Relaxed structures: Sn2PbSi5

Biaxial strain was applied to Sn2PbSi5 in the (001) plane. Positive strain is tensile. Indices refer to the conventional cell of the ordered crystal (Pm). The atoms and the rest of the lattice relaxed, so that the only stress is the imposed one.

Sn2PbSi5 (Pm), +1.2% biaxial strain in the (001) plane, relaxed in PBE (VASP):
{"group": "Pm", "cell": {"a": 6.049, "b": 4.252, "c": 8.333, "beta": 90.29}, "sites": [["Pb", "1a", 0.5125, 0, 0.5047], ["Si", "1a", 0.2716, 0, 0.773], ["Si", "1a", 0.5115, 0, 0.9959], ["Si", "1b", 0.7248, 0.5, 0.0074], ["Si", "1b", 0.7817, 0.5, 0.4904], ["Si", "1b", 0.9643, 0.5, 0.2378], ["Sn", "1a", 0.2196, 0, 0.228], ["Sn", "1b", 0.0141, 0.5, 0.7628]]}

Sn2PbSi5 (Pm), +2.4% biaxial strain in the (001) plane, relaxed in PBE (VASP):
{"group": "Pm", "cell": {"a": 6.121, "b": 4.302, "c": 8.29, "beta": 90.28}, "sites": [["Pb", "1a", 0.5142, 0, 0.5044], ["Si", "1a", 0.2708, 0, 0.7733], ["Si", "1a", 0.5116, 0, 0.9962], ["Si", "1b", 0.7241, 0.5, 0.0072], ["Si", "1b", 0.7808, 0.5, 0.4905], ["Si", "1b", 0.9649, 0.5, 0.2374], ["Sn", "1a", 0.2178, 0, 0.2281], ["Sn", "1b", 0.0156, 0.5, 0.763]]}

Sn2PbSi5 (Pm), +3.6% biaxial strain in the (001) plane, relaxed in PBE (VASP):
{"group": "Pm", "cell": {"a": 6.192, "b": 4.353, "c": 8.249, "beta": 90.28}, "sites": [["Pb", "1a", 0.5159, 0, 0.5041], ["Si", "1a", 0.2701, 0, 0.7735], ["Si", "1a", 0.5117, 0, 0.9965], ["Si", "1b", 0.7236, 0.5, 0.007], ["Si", "1b", 0.7801, 0.5, 0.4906], ["Si", "1b", 0.9655, 0.5, 0.237], ["Sn", "1a", 0.2162, 0, 0.2281], ["Sn", "1b", 0.017, 0.5, 0.7632]]}

Sn2PbSi5 (Pm), +3.6% biaxial strain in the (001) plane, other dimensions held, relaxed in PBE (VASP):
{"group": "Pm", "cell": {"a": 6.192, "b": 4.353, "c": 8.38, "beta": 90.31}, "sites": [["Pb", "1a", 0.5146, 0, 0.5045], ["Si", "1a", 0.2712, 0, 0.7734], ["Si", "1a", 0.5104, 0, 0.9962], ["Si", "1b", 0.7247, 0.5, 0.0074], ["Si", "1b", 0.7809, 0.5, 0.4901], ["Si", "1b", 0.9647, 0.5, 0.2375], ["Sn", "1a", 0.2176, 0, 0.2283], ["Sn", "1b", 0.016, 0.5, 0.7627]]}
